Magnetic moments of HfCo3B4 (P63/m)

The starting structure is that of HfIr3B4 (P63/m), with Ir replaced by Co.

VASP relaxed the atoms and the lattice in PBE, with PBE PAW potentials (B, Co, Hf_pv), a 520 eV cutoff, Gaussian smearing of 0.1 eV and 4×4×8 k-points along the computed cell's own vectors. The spins are collinear and spin–orbit coupling is left out, so no moment has an orbital part. An atom's moment is the part within a sphere round it, so the atoms' moments needn't add up to the cell's.

Computing times, on virtual CPUs of a shared server
Method | k-points | Work | Runs | Total CPU time
PBE (VASP) | 4×4×8 | 1 cell of 16 atoms, relaxed | 5 | 42 min
A total includes any relaxation, mostly from another method's geometry, and further runs for band edges, spin states, other properties or references, whose cells and meshes can differ.

The PBE formation energy is against the pure elements, each relaxed by the same method, and has no fitted corrections. In a test on known compounds, such values lay typically 0.05 eV per atom from measured enthalpies, and over 0.18 in one case of ten. It doesn't show whether the crystal is stable against other compounds.

The crystal is hexagonal, P63/m (No. 176), with a = 7.243 Å, c = 3.211 Å. These and the sites are of the conventional cell, and the computed one has 16 atoms.

Element | Site | Position | Spin moment in PBE (μB)
B | 2b | 0, 0, 0 | 0.00
B | 6h | 0.0455, 0.5922, 1/4 | 0.00
Co | 6h | 0.0762, 0.3222, 1/4 | 0.00
Hf | 2d | 2/3, 1/3, 1/4 | 0.00

Property | Method and value
Net spin moment of the 16-atom cell | PBE gives 0.00 μB
Formation energy | PBE gives −0.483 eV/atom
Volume | PBE gives 9.12 Å³ per atom

In PBE the state given has no atom with a moment of 0.1 μB or more, and no gap or one of under 0.1 eV. Its spins started with sizes of 2.5 μB on Co. The crystal was first relaxed from a start with parallel spins, and two other patterns of signs were then tried at that geometry. Both ended with much the same moments as the first. An order that wasn't tried may lie lower. The relaxation kept the symmetry of the atoms and their starting spins. Any distortions of under 0.02 Å were then averaged out.